Relaxed structures: TaNbCN

Superlattices of TaNbCN and VNbCN were built with (100) interfaces. Each has n planes of Ta and then n of V, and n was varied. Indices refer to the conventional cell of the ordered crystal (Pm). Each stands free: its atoms and lattice relaxed, so the two kinds of layer share one in-plane lattice. The two pure crystals are given unstrained, in the same structure.

TaNbCN (Pm), relaxed in LAK (VASP):
{"group": "Pm", "cell": {"a": 5.228, "b": 2.888, "c": 6.062, "beta": 90.01}, "sites": [["C", "1a", 0.3337, 0, 0.4973], ["C", "1a", 0.3377, 0, 0.0026], ["N", "1a", 0.8279, 0, 0.7552], ["N", "1a", 0.8336, 0, 0.2448], ["Nb", "1b", 0.1707, 0.5, 0.7497], ["Nb", "1b", 0.6627, 0.5, 0.5009], ["Ta", "1b", 0.1709, 0.5, 0.2499], ["Ta", "1b", 0.6628, 0.5, 0.9996]]}

TaVNb2C2N2 (Pm), 1 + 1 superlattice, relaxed in LAK (VASP):
{"group": "Pm", "cell": {"a": 5.15, "b": 2.841, "c": 5.964, "beta": 90.02}, "sites": [["C", "1a", 0.6675, 0, 0.9911], ["C", "1a", 0.6708, 0, 0.5098], ["N", "1a", 0.1606, 0, 0.7541], ["N", "1a", 0.1731, 0, 0.2449], ["Nb", "1b", 0.3372, 0.5, 0.5044], ["Nb", "1b", 0.8302, 0.5, 0.2505], ["Ta", "1b", 0.3374, 0.5, 0.9948], ["V", "1b", 0.8233, 0.5, 0.7503]]}

TaVNb2C2N2 (Pm), 2 + 2 superlattice, relaxed in PBEsol (VASP):
{"group": "Pm", "cell": {"a": 5.872, "b": 2.804, "c": 10.128, "beta": 90.14}, "sites": [["C", "1a", 0.0009, 0, 0.8219], ["C", "1a", 0.0109, 0, 0.338], ["C", "1a", 0.49, 0, 0.3405], ["C", "1a", 0.4981, 0, 0.8289], ["N", "1a", 0.2399, 0, 0.581], ["N", "1a", 0.248, 0, 0.0834], ["N", "1a", 0.753, 0, 0.0855], ["N", "1a", 0.7589, 0, 0.5878], ["Nb", "1b", 0.4954, 0.5, 0.6614], ["Nb", "1b", 0.4992, 0.5, 0.1721], ["Nb", "1b", 0.7515, 0.5, 0.9123], ["Nb", "1b", 0.7537, 0.5, 0.4209], ["Ta", "1b", 0.0023, 0.5, 0.1711], ["Ta", "1b", 0.2479, 0.5, 0.9123], ["V", "1b", 0.0024, 0.5, 0.664], ["V", "1b", 0.2478, 0.5, 0.419]]}

TaVNb2C2N2 (Pm), 2 + 2 superlattice, relaxed in LAK (VASP):
{"group": "Pm", "cell": {"a": 5.965, "b": 2.84, "c": 10.292, "beta": 90.13}, "sites": [["C", "1a", 0.002, 0, 0.8232], ["C", "1a", 0.0093, 0, 0.3366], ["C", "1a", 0.4911, 0, 0.34], ["C", "1a", 0.4973, 0, 0.8294], ["N", "1a", 0.2401, 0, 0.5809], ["N", "1a", 0.2462, 0, 0.083], ["N", "1a", 0.755, 0, 0.0861], ["N", "1a", 0.7586, 0, 0.5877], ["Nb", "1b", 0.4945, 0.5, 0.6622], ["Nb", "1b", 0.4996, 0.5, 0.1739], ["Nb", "1b", 0.7519, 0.5, 0.9113], ["Nb", "1b", 0.7533, 0.5, 0.4199], ["Ta", "1b", 0.0022, 0.5, 0.1717], ["Ta", "1b", 0.2475, 0.5, 0.9115], ["V", "1b", 0.0034, 0.5, 0.6659], ["V", "1b", 0.248, 0.5, 0.4169]]}

VNbCN (Pm), relaxed in LAK (VASP):
{"group": "Pm", "cell": {"a": 5.063, "b": 2.781, "c": 5.857, "beta": 90.03}, "sites": [["C", "1a", 0.3265, 0, 0.5102], ["C", "1a", 0.3442, 0, 0.9892], ["N", "1a", 0.8233, 0, 0.2413], ["N", "1a", 0.8395, 0, 0.7606], ["Nb", "1b", 0.1671, 0.5, 0.2439], ["Nb", "1b", 0.6649, 0.5, 0.5075], ["V", "1b", 0.1722, 0.5, 0.7525], ["V", "1b", 0.6622, 0.5, 0.9949]]}
